Relaxed structures: GeBiSbTe4

Sheets with different numbers of (100) layers were taken from layered GeBiSbTe4, stacked as in the bulk. Indices refer to the conventional cell of the ordered crystal (C2/m). On the hexagonal axes of the simpler crystal in which Sb and Bi aren't told apart, (100) is of the type {0001}. Each sheet stands free in vacuum, and its atoms and in-plane lattice relaxed.

GeBiSbTe4 (C2/m), relaxed in rev-vdW-DF2 (Quantum ESPRESSO):
{"group": "C2/m", "cell": {"a": 27.625, "b": 4.32, "c": 7.494, "beta": 95.24}, "sites": [["Bi", "4i", 0.116, 0, 0.5389], ["Ge", "4i", 0.2467, 0.5, 0.7474], ["Sb", "4i", 0.1131, 0.5, 0.0347], ["Te", "4i", 0.0509, 0.5, 0.6889], ["Te", "4i", 0.0522, 0, 0.1773], ["Te", "4i", 0.1889, 0, 0.8989], ["Te", "4i", 0.1898, 0.5, 0.3937]]}

A sheet of GeBiSbTe4 (C2/m), 1 layer, relaxed in rev-vdW-DF2 (Quantum ESPRESSO):
14
Lattice="4.2953 0 0 0 7.4524 0 0 0 23.9863" pbc="T T F"
Te 2.148 2.447 6.492
Te 0 6.276 6.507
Sb 2.148 0.037 8.173
Bi 0 3.733 8.28
Te 0 1.236 10.294
Te 2.148 5 10.327
Ge 2.148 2.516 11.873
Ge 0 6.196 12.114
Te 2.148 0.023 13.692
Te 0 3.711 13.659
Bi 2.148 4.979 15.706
Sb 0 1.222 15.813
Te 2.148 2.435 17.48
Te 0 6.264 17.494

A sheet of GeBiSbTe4 (C2/m), 2 layers, relaxed in rev-vdW-DF2 (Quantum ESPRESSO):
28
Lattice="4.3043 0 0 0 7.4695 0 0 0 37.7071" pbc="T T F"
Te 2.152 2.445 6.426
Te 0 6.287 6.441
Sb 2.152 0.024 8.106
Bi 0 3.732 8.205
Te 0 1.236 10.219
Te 2.152 5.006 10.253
Ge 2.152 2.501 11.795
Ge 0 6.198 12.022
Te 2.152 0.025 13.605
Te 0 3.717 13.578
Bi 2.152 4.985 15.611
Sb 0 1.221 15.715
Te 2.152 2.451 17.387
Te 0 6.269 17.418
Te 2.152 0.073 20.32
Te 0 3.725 20.289
Sb 0 1.303 21.992
Bi 2.152 5.009 22.096
Te 2.152 2.499 24.102
Te 0 6.277 24.129
Ge 0 3.795 25.685
Ge 2.152 0.023 25.912
Te 0 1.288 27.488
Te 2.152 4.987 27.455
Bi 0 6.262 29.502
Sb 2.152 2.5 29.601
Te 2.152 0.079 31.281
Te 0 3.706 31.266
